Computed properties of MoCrBi4 (C2)

The starting structure is that of CrSb2 (Pnnm), with Sb replaced by Bi and half of the Cr replaced by Mo in one ordered arrangement.

Structure relaxed by PBEsol in our DFT code. Relaxed separately: the machine-learned potential PET-OMat-S.

Computing times, on virtual CPUs of a shared Intel Xeon (Granite Rapids) server
Method | k-points | One run
PBEsol (our DFT code) | 6×6×6 | 2.1 min on 16 CPUs
PET-OMat-S | n/a | under 1 s on 1 CPU
One run is the wall time to compute the 12-atom cell from scratch, at fixed geometry with those k-points, plus any analysis of its bands, orbitals and charges, which differs between methods.

The relaxed crystal lies within 0.1 Å of the higher symmetry P2/m. In a test of crystals so near a higher symmetry, about one in twenty had stopped over 1 meV per atom short of its minimum. The density of states is a broadened average over interpolated bands, and can be 20% or more from the value at the Fermi level itself. Bulk MoCrBi4 was computed with one antiparallel order, which can lower its symmetry. At its relaxed geometry under PBEsol, the parallel order ends about 45 meV per magnetic atom higher, and no other order was tried. A review of the runs doubts the density of states and formation energy from LDA (CP2K), as the run may have ended in a false, metastable or unconverged electronic or spin state.

Method | Formation energy (eV/atom) | Volume per atom (Å³) | Bulk modulus (GPa) | Density of states within 0.4 eV of E_F (states/eV per atom)
PBEsol | 0.413 | 25.29 | n/a | 0.83
PET-OMat-S | 0.428 | 26.81 | 56 | n/a

It has no band gap in PBEsol, and the states at the Fermi level are mainly Mo d, Bi p and Cr d. Local-orbital LDA in the program CP2K disagrees on the density of states within 0.4 eV of E_F, giving 1.37 states/eV per atom.

At 0 K, PET-OMat-S finds no imaginary vibration in a supercell of 24 atoms. In PBEsol it is unstable against its elements.

data_MoCrBi4
_symmetry_space_group_name_H-M 'C2'
_symmetry_Int_Tables_number 5
_cell_length_a 12.597
_cell_length_b 6.714
_cell_length_c 9.514
_cell_angle_alpha 90
_cell_angle_beta 131.04
_cell_angle_gamma 90
loop_
_atom_site_label
_atom_site_fract_x
_atom_site_fract_y
_atom_site_fract_z
Cr1 0 0.0007 0
Mo1 0 0.7504 0.5
Bi1 0.0837 0.999 0.3551
Bi2 0.2299 0.2504 0.1446
Cr2 0 0.5007 0
Mo2 0 0.2506 0.5
Bi3 0.0839 0.499 0.3552
Bi4 0.2299 0.7504 0.1446